GdScO3 (P21/m)

The starting structure is that of Gd2O3 (P-3m1), with 1/2 of the Gd replaced by Sc in one ordered arrangement.

Method
The DFT code relaxed the cell in PBEsol, with the DFT code's soft PAW datasets, plane waves to 420 eV, Gaussian smearing of 0.02 eV. That geometry also served for the hybrid HSE06. A copy was also relaxed with the machine-learned potential MACE-MPA-0.

Computing times, on virtual CPUs of a shared Intel Xeon server
Method | k-points | One run
PBEsol | 5×7×5 | 1.7 min on 2 CPUs
r2SCAN | 5×7×5 | 2.4 min on 2 CPUs
HSE06 | 3×4×3 | 3.9 min on 2 CPUs
HSE12s | 3×4×3 | 3.6 min on 2 CPUs
MACE-MPA-0 | n/a | under 1 s on 1 CPU
One run is the wall time to compute the 10-atom cell from scratch, at fixed geometry with those k-points, plus any analysis of its bands, orbitals and charges, which differs between methods.

PBEsol: Without U the 4f levels lie too near the Fermi level. HSE06: An open 4f shell can settle in one of several states, which need not be the lowest. Bulk GdScO3 was computed with parallel spins. At its relaxed geometry under PBEsol, the lower of two antiparallel starts ends within 15 meV per magnetic atom, so the true order is left open.

Properties
Property | Method and value
Band gap (eV) | PBEsol gives 3.37, HSE06 gives 5.32
Formation energy (eV/atom) | PBEsol gives −3.519, MACE-MPA-0 gives −3.599
Spin moment per atom (μB) | PBEsol gives 1.40, HSE06 gives 1.40
Volume per atom (Å³) | PBEsol gives 13.71, MACE-MPA-0 gives 14.69

In PBEsol the valence edge is mainly O p and Gd f; the conduction edge is mainly Gd f.

Experiment
A sample of this composition has been made, with a cell that fits Pnma (Uecker et al., 2013).

Stability
At 0 K, PBEsol finds no imaginary vibration at the zone centre.

Structure
Monoclinic, P21/m (No. 11), with a = 5.936 Å, b = 3.856 Å, c = 6.108 Å, β = 101.4°
O 2e (0.707, 1/4, 0.083), 2e (0.052, 1/4, 0.643), 2e (0.365, 1/4, 0.350)
Sc 2e (0.023, 1/4, 0.299)
Gd 2e (0.455, 1/4, 0.752)